Computed properties of LaInSe2 (R3m)

LaInSe2 was derived from ScInSe2 (R3m) by replacing Sc by La.

Method
Structure relaxed by r2SCAN in the program VASP. Also run on that structure: the hybrid HSE06 (VASP) and RPA@r2SCAN (VASP). Relaxed separately: PBEsol (VASP).

Computing times, on virtual CPUs of a shared Intel Xeon server
Method | k-points | One run
r2SCAN (VASP) | 12×12×12 | 16 min on 2 CPUs
PBEsol (VASP) | 12×12×12 | 4.6 min on 1 CPU
MGGAC (VASP) | 12×12×12 | 8.2 min on 1 CPU
HSE06 (VASP) | 6×6×6 | 10 min on 16 CPUs
RPA@r2SCAN (VASP) | n/a | 37 min on 16 CPUs
One run is the wall time to compute the 4-atom cell from scratch, at fixed geometry with those k-points, plus any analysis of its bands, orbitals and charges, which differs between methods. The RPA's time for a cell covers about twenty starts of its program, on the primitive cell and several k-meshes, which count as one run.

The RPA's numerical error is about 5 meV per atom in a crystal with a clear gap and 15 in one without, or at times three times that, so it doesn't resolve smaller differences.

Structure
data_LaInSe2
_symmetry_space_group_name_H-M 'R3m'
_symmetry_Int_Tables_number 160
_cell_length_a 4.39
_cell_length_b 4.39
_cell_length_c 23.21
_cell_angle_alpha 90
_cell_angle_beta 90
_cell_angle_gamma 120
loop_
_atom_site_label
_atom_site_fract_x
_atom_site_fract_y
_atom_site_fract_z
La1 0 0 0.001
Se1 0 0 0.4015
Se2 0 0 0.5929
In1 0 0 0.1731

La has 6 Se at 2.98 to 3.07 Å; In has 6 Se at 3.23 to 3.51 Å.

Properties
Property | Method and value
Band gap (eV) | r2SCAN gives 1.50, HSE06 gives 1.71, PBEsol gives 0.95
Formation energy (eV/atom) | r2SCAN gives −1.534, PBEsol gives −1.277, RPA@r2SCAN gives −1.444
Volume per atom (Å³) | r2SCAN gives 32.28, PBEsol gives 30.54
Harmonic-mean electron mass (m_e) | r2SCAN gives 1.040, PBEsol gives 1.545
Harmonic-mean hole mass (m_e) | r2SCAN gives 0.34, PBEsol gives 0.29

In r2SCAN the gap is indirect; the valence edge is mainly Se p and In s.

Stability
At 0 K, the machine-learned potential PET-OMAD-S finds a vibration that is very soft or unstable.